Relaxed structures: Cu2GeO3

Films of Cu2GeO3 with (010) faces were cut to different thicknesses. Each has the bulk's composition, and bare surfaces. Indices refer to the conventional cell of the ordered crystal (Cc). The in-plane lattice was held at the bulk's, and all atoms relaxed.

Cu2GeO3 (Cc), relaxed in r2SCAN+D3(BJ):
{"group": "Cc", "cell": {"a": 5.419, "b": 10.552, "c": 5.361, "beta": 107.43}, "sites": [["Cu", "4a", 0.0832, 0.1274, 0.9745], ["Cu", "4a", 0.4174, 0.3021, 0.8676], ["Ge", "4a", 0.0304, 0.417, 0.0149], ["O", "4a", 0.3667, 0.421, 0.1088], ["O", "4a", 0.3729, 0.2231, 0.5455], ["O", "4a", 0.4031, 0.0389, 0.1765]]}

The (010) surface of Cu2GeO3 (Cc), 5.3 Å film, relaxed in HSE06:
12
Lattice="5.396 -0.1024 0 -1.7338 5.4572 0 0 0 17.4241" pbc="T T F"
O 3.373 3.177 6.438
Cu -1.142 4.829 6.837
O 1.754 0.809 7.001
Ge 2.116 2.474 7.31
O 1.037 3.517 8.119
Cu 3.136 0.33 8.22
Cu -0.429 3.109 9.204
O 4.602 0.738 9.305
Ge -1.449 5.254 10.114
O 3.585 3.486 10.423
Cu 2.423 2.049 10.587
O 1.542 0.499 10.986

The (010) surface of Cu2GeO3 (Cc), 5.3 Å film, relaxed in PBEsol:
12
Lattice="5.3611 0.0004 0 -1.6243 5.1621 0 0 0 17.4241" pbc="T T F"
O 3.483 3.097 6.702
O 1.735 0.816 6.933
Cu -1.043 4.609 7.127
Ge 2.256 2.356 7.642
O 0.998 3.462 8.13
Cu 3.056 0.249 8.26
Cu -0.436 2.83 9.164
O 4.491 0.881 9.295
Ge -1.236 4.937 9.782
Cu 2.45 2.029 10.297
O 3.603 3.397 10.491
O 1.614 0.516 10.722

The (010) surface of Cu2GeO3 (Cc), 5.3 Å film, relaxed in r2SCAN:
12
Lattice="5.3647 -0.0264 0 -1.6512 5.2301 0 0 0 17.4241" pbc="T T F"
O 3.491 3.085 6.76
O 1.708 0.838 6.951
Cu -1.066 4.664 7.124
Ge 2.225 2.367 7.651
O 1.001 3.498 8.126
Cu 3.06 0.255 8.254
Cu -0.448 2.883 9.17
O 4.509 0.869 9.298
Ge -1.282 4.995 9.773
Cu 2.441 2.036 10.301
O 3.565 3.44 10.474
O 1.634 0.483 10.664

The (010) surface of Cu2GeO3 (Cc), 5.3 Å film, relaxed in r2SCAN+D3(BJ):
12
Lattice="5.3613 0.0011 0 -1.6234 5.17 0 0 0 17.4241" pbc="T T F"
O 3.491 3.08 6.717
O 1.72 0.828 6.937
Cu -1.047 4.613 7.104
Ge 2.243 2.357 7.622
O 1.018 3.468 8.13
Cu 3.063 0.269 8.256
Cu -0.43 2.853 9.168
O 4.51 0.884 9.294
Ge -1.249 4.942 9.802
Cu 2.446 2.029 10.32
O 3.589 3.413 10.487
O 1.622 0.494 10.707

The (010) surface of Cu2GeO3 (Cc), 10.6 Å film, relaxed in HSE06:
24
Lattice="5.396 -0.1024 0 -1.7338 5.4572 0 0 0 22.7272" pbc="T T F"
O 3.082 3.531 6.566
Cu -1.078 4.949 6.914
O 2.002 0.806 6.971
Ge 2.181 2.461 7.511
Cu 3.433 0.293 8.05
O 0.914 3.134 8.501
O 4.977 0.382 9.069
Cu 4.477 2.384 9.198
Cu 2.052 2.935 10.041
Ge -1.628 5.325 10.591
O 3.797 3.475 10.746
O 1.735 0.493 10.875
O 4.433 0.441 11.852
O 1.099 3.526 11.981
Ge 1.07 5.274 12.137
Cu -0.646 2.986 12.686
Cu 1.779 2.435 13.529
O 2.279 0.434 13.658
O 3.612 3.083 14.226
Cu 0.735 0.344 14.677
Ge -0.517 2.512 15.216
O 4.7 0.755 15.756
Cu 1.62 4.898 15.814
O 0.384 3.582 16.161

The (010) surface of Cu2GeO3 (Cc), 10.6 Å film, relaxed in PBEsol:
24
Lattice="5.3611 0.0004 0 -1.6243 5.1621 0 0 0 22.7272" pbc="T T F"
O 3.008 3.366 6.486
Cu -1.139 4.529 7.149
O 1.845 0.645 7.168
Ge 2.294 2.311 7.67
Cu 3.283 0.157 8.282
O 1.01 3.175 8.624
Cu 4.463 2.52 8.829
O 4.949 0.535 9.072
Cu 2.225 2.817 10.136
Ge -1.439 5.117 10.602
O 1.826 0.651 10.81
O 4.006 3.359 10.774
O 4.507 0.651 11.917
O 1.325 3.358 11.953
Ge 1.241 5.117 12.125
Cu -0.456 2.817 12.591
O 2.268 0.534 13.655
Cu 1.783 2.519 13.898
O 3.691 3.175 14.103
Cu 0.603 0.157 14.445
Ge -0.387 2.311 15.057
O 4.525 0.645 15.559
Cu 1.542 4.529 15.578
O 0.328 3.366 16.242

The (010) surface of Cu2GeO3 (Cc), 10.6 Å film, relaxed in r2SCAN:
24
Lattice="5.3647 -0.0264 0 -1.6512 5.2301 0 0 0 22.7272" pbc="T T F"
O 2.952 3.434 6.512
O 1.862 0.684 7.146
Cu -1.131 4.604 7.101
Ge 2.275 2.339 7.666
Cu 3.319 0.172 8.22
O 0.989 3.162 8.616
Cu 4.443 2.494 8.831
O 4.958 0.481 9.086
Cu 2.2 2.834 10.135
Ge -1.462 5.17 10.604
O 1.82 0.618 10.833
O 3.98 3.396 10.772
O 4.502 0.605 11.894
O 1.298 3.409 11.955
Ge 1.22 5.157 12.123
Cu -0.482 2.848 12.592
O 2.275 0.494 13.641
Cu 1.76 2.507 13.896
O 3.671 3.148 14.111
Cu 0.636 0.185 14.507
Ge -0.407 2.352 15.061
O 4.544 0.671 15.581
Cu 1.551 4.591 15.627
O 0.269 3.447 16.215

The (010) surface of Cu2GeO3 (Cc), 10.6 Å film, relaxed in r2SCAN+D3(BJ):
24
Lattice="5.3613 0.0011 0 -1.6234 5.17 0 0 0 22.7272" pbc="T T F"
O 2.961 3.413 6.508
Cu -1.122 4.547 7.116
O 1.846 0.681 7.168
Ge 2.286 2.33 7.674
Cu 3.293 0.173 8.265
O 1.011 3.167 8.628
Cu 4.463 2.506 8.819
O 4.952 0.507 9.096
Cu 2.226 2.801 10.145
Ge -1.423 5.112 10.606
O 1.832 0.623 10.824
O 4.013 3.369 10.771
O 4.512 0.623 11.903
O 1.333 3.368 11.956
Ge 1.258 5.112 12.121
Cu -0.455 2.801 12.582
O 2.271 0.507 13.631
Cu 1.782 2.506 13.908
O 3.692 3.168 14.099
Cu 0.613 0.172 14.463
Ge -0.394 2.33 15.053
O 4.526 0.681 15.559
Cu 1.559 4.548 15.611
O 0.281 3.413 16.219

The (010) surface of Cu2GeO3 (Cc), 15.9 Å film, relaxed in HSE06 (doubtful: the cells may differ in a second way, such as a distortion that only some of them made, so their differences needn't come from the stated change):
36
Lattice="5.396 -0.1024 0 -1.7338 5.4572 0 0 0 28.0302" pbc="T T F"
O 2.085 0.95 6.817
O 2.881 3.875 6.775
Cu -1.028 5.106 6.893
Ge 2.184 2.535 7.574
Cu 3.533 0.295 7.82
O 0.813 3.025 8.542
O 4.958 0.348 9.053
Cu 4.348 2.294 9.19
Cu 1.963 2.903 10.058
Ge 3.705 5.151 10.565
O 3.719 3.415 10.699
O 1.65 0.414 10.956
O 4.351 0.407 11.819
O 1.132 3.475 12.11
Ge 0.984 5.219 12.211
Cu -0.442 2.27 12.651
Cu 2.494 3.106 13.375
O 2.286 0.412 13.745
O 4.117 3.09 14.285
Cu 0.663 0.429 14.655
Cu 1.39 4.947 15.38
Ge 4.549 2.439 15.819
O 4.696 0.695 15.92
O 0.786 3.187 16.211
O 3.481 3.092 17.075
O 1.888 0.738 17.331
Ge 1.874 2.473 17.465
Cu 0.132 0.225 17.972
Cu 0.783 5.074 18.841
O 1.393 3.128 18.978
O 4.378 0.246 19.488
Cu -0.032 3.075 20.21
Ge -1.381 5.314 20.456
Cu 2.537 2.326 21.138
O 3.916 3.627 21.213
O 1.05 1.197 21.255

The (010) surface of Cu2GeO3 (Cc), 15.9 Å film, relaxed in PBEsol:
36
Lattice="5.3611 0.0004 0 -1.6243 5.1621 0 0 0 28.0302" pbc="T T F"
O 2.936 3.319 6.548
O 1.801 0.583 7.207
Cu -1.186 4.468 7.195
Ge 2.236 2.249 7.728
Cu 3.252 0.095 8.3
O 0.949 3.104 8.69
Cu 4.398 2.45 8.893
O 4.92 0.468 9.088
Cu 2.155 2.789 10.197
Ge -1.484 5.023 10.615
O 3.948 3.273 10.819
O 1.755 0.6 10.888
O 4.456 0.618 11.906
O 1.227 3.362 12.116
Ge 1.175 5.135 12.22
Cu -0.48 2.396 12.709
Cu 2.486 3.084 13.498
O 2.273 0.754 13.704
O 4.141 3.335 14.327
Cu 0.618 0.503 14.532
Cu 1.388 4.978 15.322
Ge -0.694 2.553 15.81
O 4.72 0.781 15.915
O 0.963 3.198 16.124
O 3.623 3.182 17.143
O 2.079 0.692 17.211
Ge 2.009 2.442 17.415
Cu 0.287 0.208 17.833
O 1.427 3.049 18.942
Cu 0.906 5.031 19.137
O 4.442 0.523 19.34
Cu -0.24 2.676 19.73
Ge -1.257 4.829 20.302
Cu 2.307 1.887 20.835
O 3.67 3.165 20.823
O 1.067 0.738 21.482

The (010) surface of Cu2GeO3 (Cc), 15.9 Å film, relaxed in r2SCAN (doubtful: the cells may differ in a second way, such as a distortion that only some of them made, so their differences needn't come from the stated change):
36
Lattice="5.3647 -0.0264 0 -1.6512 5.2301 0 0 0 28.0302" pbc="T T F"
O 2.747 3.808 6.828
O 1.973 0.861 6.877
Cu -1.037 4.815 6.996
Ge 2.228 2.407 7.749
Cu 3.491 0.232 7.811
O 0.833 2.94 8.725
O 4.969 0.318 9.029
Cu 4.302 2.279 9.032
Cu 2.06 2.753 10.211
Ge -1.541 5.008 10.572
O 3.864 3.248 10.817
O 1.701 0.497 10.914
O 4.4 0.512 11.819
O 1.195 3.351 12.138
Ge 1.115 5.109 12.201
Cu -0.48 2.268 12.708
Cu 2.498 3.061 13.488
O 2.304 0.627 13.702
O 4.161 3.229 14.329
Cu 0.641 0.459 14.542
Cu 1.376 4.87 15.323
Ge -0.742 2.508 15.83
O 4.703 0.722 15.892
O 0.892 3.14 16.211
O 3.558 3.099 17.117
O 2.007 0.646 17.213
Ge 1.967 2.38 17.458
Cu 0.203 0.151 17.82
O 1.461 2.946 19.001
Cu 0.794 4.907 18.999
O 4.34 0.311 19.305
Cu -0.017 2.86 20.219
Ge -1.28 5.035 20.281
Cu 2.471 2.187 21.034
O 0.891 1.207 21.202
O 3.83 3.463 21.153

The (010) surface of Cu2GeO3 (Cc), 15.9 Å film, relaxed in r2SCAN+D3(BJ) (doubtful: the cells may differ in a second way, such as a distortion that only some of them made, so their differences needn't come from the stated change):
36
Lattice="5.3613 0.0011 0 -1.6234 5.17 0 0 0 28.0302" pbc="T T F"
O 1.955 0.828 6.929
O 2.756 3.759 6.858
Cu -1.017 4.712 7.054
Ge 2.225 2.373 7.794
Cu 3.48 0.225 7.866
O 0.842 2.942 8.766
O 4.979 0.334 9.049
Cu 4.314 2.291 9.044
Cu 2.077 2.735 10.25
Ge -1.497 4.952 10.595
O 1.713 0.515 10.919
O 3.891 3.224 10.855
O 4.412 0.54 11.839
O 1.211 3.327 12.154
Ge 1.155 5.083 12.212
Cu -0.477 2.27 12.719
Cu 2.502 3.047 13.518
O 2.306 0.688 13.696
O 4.175 3.273 14.334
Cu 0.633 0.462 14.512
Cu 1.392 4.856 15.312
Ge -0.714 2.497 15.818
O 4.703 0.742 15.876
O 0.92 3.124 16.192
O 3.582 3.1 17.112
O 2.022 0.638 17.175
Ge 1.995 2.367 17.435
Cu 0.208 0.149 17.78
O 1.487 2.919 18.981
Cu 0.822 4.876 18.986
O 4.334 0.358 19.264
Cu -0.013 2.81 20.165
Ge -1.267 4.957 20.236
Cu 2.476 2.128 20.976
O 3.824 3.414 21.101
O 0.887 1.173 21.172
